Relaxed structures: RhAuCu4

In RhAuCu4, every Rh atom was replaced by Co, Ru or Ir. Each began in the structure of RhAuCu4, and the atoms and the lattice relaxed within its symmetry.

RhAuCu4 (Pmmm), relaxed in PBEsol (Quantum ESPRESSO) (doubtful):
{"group": "Pmmm", "cell": {"a": 2.71, "b": 3.45, "c": 8.172}, "sites": [["Au", "1h", 0.5, 0.5, 0.5], ["Cu", "2q", 0, 0, 0.3178], ["Cu", "2t", 0.5, 0.5, 0.1646], ["Rh", "1a", 0, 0, 0]]}

RhAuCu4 (Pmmm), relaxed in vdW-DF3-opt1 (Quantum ESPRESSO):
{"group": "Pmmm", "cell": {"a": 2.744, "b": 3.387, "c": 8.294}, "sites": [["Au", "1h", 0.5, 0.5, 0.5], ["Cu", "2q", 0, 0, 0.3158], ["Cu", "2t", 0.5, 0.5, 0.1651], ["Rh", "1a", 0, 0, 0]]}

RuAuCu4 (Pmmm), relaxed in r2SCAN (VASP):
{"group": "Pmmm", "cell": {"a": 2.607, "b": 3.686, "c": 8.127}, "sites": [["Au", "1h", 0.5, 0.5, 0.5], ["Cu", "2q", 0, 0, 0.32], ["Cu", "2t", 0.5, 0.5, 0.163], ["Ru", "1a", 0, 0, 0]]}

IrAuCu4 (Pmmm), relaxed in vdW-DF3-opt1 (Quantum ESPRESSO):
{"group": "Pmmm", "cell": {"a": 2.692, "b": 3.569, "c": 8.096}, "sites": [["Au", "1h", 0.5, 0.5, 0.5], ["Cu", "2q", 0, 0, 0.3202], ["Cu", "2t", 0.5, 0.5, 0.1639], ["Ir", "1a", 0, 0, 0]]}

IrAuCu4 (Pmmm), relaxed in r2SCAN (VASP):
{"group": "Pmmm", "cell": {"a": 2.676, "b": 3.662, "c": 8.039}, "sites": [["Au", "1h", 0.5, 0.5, 0.5], ["Cu", "2q", 0, 0, 0.3219], ["Cu", "2t", 0.5, 0.5, 0.1623], ["Ir", "1a", 0, 0, 0]]}
